Crystal record: MgInPO5 (P21/c)

This crystal was derived from MgAlPO5 (P21/c) by replacing Al by In.

Structure relaxed by PBEsol in our DFT code. Also run on that structure: the hybrid HSE06@PBE (GPAW). Relaxed separately: the machine-learned potential MACE-MPA-0.

Computing times, on virtual CPUs of a shared Intel Xeon (Granite Rapids) server
Method | k-points | One run
PBEsol (our DFT code) | 3×2×4 | 1.8 min on 2 CPUs
r2SCAN (our DFT code) | 3×2×4 | 1.9 min on 1 CPU
HSE06@PBE (GPAW) | 2×1×2 | not given
MACE-MPA-0 | n/a | 1.2 s on 1 CPU
One run is the wall time to compute the 32-atom cell from scratch, at fixed geometry with those k-points, plus any analysis of its bands, orbitals and charges, which differs between methods.

An atom moved by 0.9 Å as the cell relaxed, so its bonds may not be those that it was built with. The formation energy's elemental references include orthorhombic P.

Property | PBEsol | HSE06@PBE | MACE-MPA-0
Band gap (eV) | 2.90 | 4.65 | n/a
Formation energy (eV/atom) | −2.241 | n/a | −2.357
Volume per atom (Å³) | 12.85 | n/a | 13.33
Bulk modulus (GPa) | n/a | n/a | 59

In PBEsol the gap is direct; the valence edge is mainly O p; the conduction edge is mainly In s and O s.

At 0 K, PBEsol finds no imaginary vibration at the zone centre.

data_MgInPO5
_symmetry_space_group_name_H-M 'P21/c'
_symmetry_Int_Tables_number 14
_cell_length_a 7.11
_cell_length_b 10.475
_cell_length_c 5.526
_cell_angle_alpha 90
_cell_angle_beta 92.53
_cell_angle_gamma 90
loop_
_atom_site_label
_atom_site_fract_x
_atom_site_fract_y
_atom_site_fract_z
O1 0.0991 0.4501 0.3276
O2 0.055 0.1868 0.454
O3 0.3 0.0126 0.4509
O4 0.7024 0.186 0.1171
O5 0.364 0.3002 0.2054
Mg1 0.0351 0.6391 0.3975
In1 0.4288 0.667 0.0679
P1 0.1994 0.3891 0.1156

Mg has 5 O at 1.94 to 2.11 Å; In has 6 O at 2.02 to 2.52 Å; P has 4 O at 1.54 to 1.57 Å.